Monoclinic Sc3RhNi2Si2Ge from first principles

Sc3RhNi2Si2Ge was derived from Sc3RhCo2Ge3 (Amm2) by replacing Co by Ni, then replacing 66.7% of the Ge by Si in an ordered pattern.

How was it computed?
VASP relaxed the cell in r2SCAN, with PBE PAW potentials (Si, Sc_sv, Ni, Ge_d, Rh_pv), a 500 eV cutoff, Gaussian smearing of 0.1 eV. A copy was also relaxed with PBEsol (VASP).

Computing times, on virtual CPUs of a shared Intel Xeon server
Method | k-points | One run
r2SCAN (VASP) | 9×6×6 | 3 min on 16 CPUs
PBEsol (VASP) | 9×6×6 | 3 min on 4 CPUs
LAK (VASP) | 9×6×6 | 5.7 min on 8 CPUs
One run is the wall time to compute the 9-atom cell from scratch, at fixed geometry with those k-points, plus any analysis of its bands, orbitals and charges, which differs between methods.

The properties listed below are for a state with no moment on Ni. Optical values are for the mean permittivity over polarisations, from direct transitions, broadened by 0.1 eV or more, and lack excitons, local fields and phonons. They have a k-mesh of their own (12×8×8), which can leave them a few per cent off. Free electrons have Gaussian fillings of 0.2 eV here, and an assumed damping of 0.1 eV. In tests on known metals, the reflectance of orange or red light was typically 5 points off, but up to 30 in coloured ones such as copper and gold. In tests on known crystals, the index and extinction at 193 nm were typically 0.1 off, and at times 0.6. The density of states is a broadened average over interpolated bands, and can be 20% or more from the value at the Fermi level itself.

Where are the atoms?
The crystal is monoclinic (Pm). Its primitive cell in POSCAR format:
Sc3RhNi2Si2Ge
1.0
0 0 -3.8539
3.2422 5.4983 0
3.2415 -5.4979 0
Sc Ni Si Ge Rh
3 2 2 1 1
Direct
0 0.0033 0.0008
0 0.5675 0.1459
0 0.15 0.5725
0.5 0.8214 0.5901
0.5 0.5713 0.8115
0 0.5863 0.5857
0.5 0.2409 0.9024
0.5 0.9011 0.2408
0.5 0.3461 0.338

What does the calculation predict?
Property | r2SCAN | PBEsol
Formation energy (eV/atom) | −0.936 | −0.952
Volume per atom (Å³) | 15.26 | 14.93
Reflectance at 589 nm (%) | 46.0 | 47.0
Refractive index at 589 nm | 3.31 | 3.32
Extinction coefficient at 193 nm | 2.02 | 2.02
Density of states within 0.4 eV of E_F (states/eV per atom) | 0.48 | 0.52

It has no band gap in r2SCAN, and the states at the Fermi level are mainly Ni d and Sc d.

What is known of its stability?
Its r2SCAN energy of mixing from Sc3RhNi2Ge3 and Sc3RhNi2Si3 in the Amm2 structure is −12 meV/atom.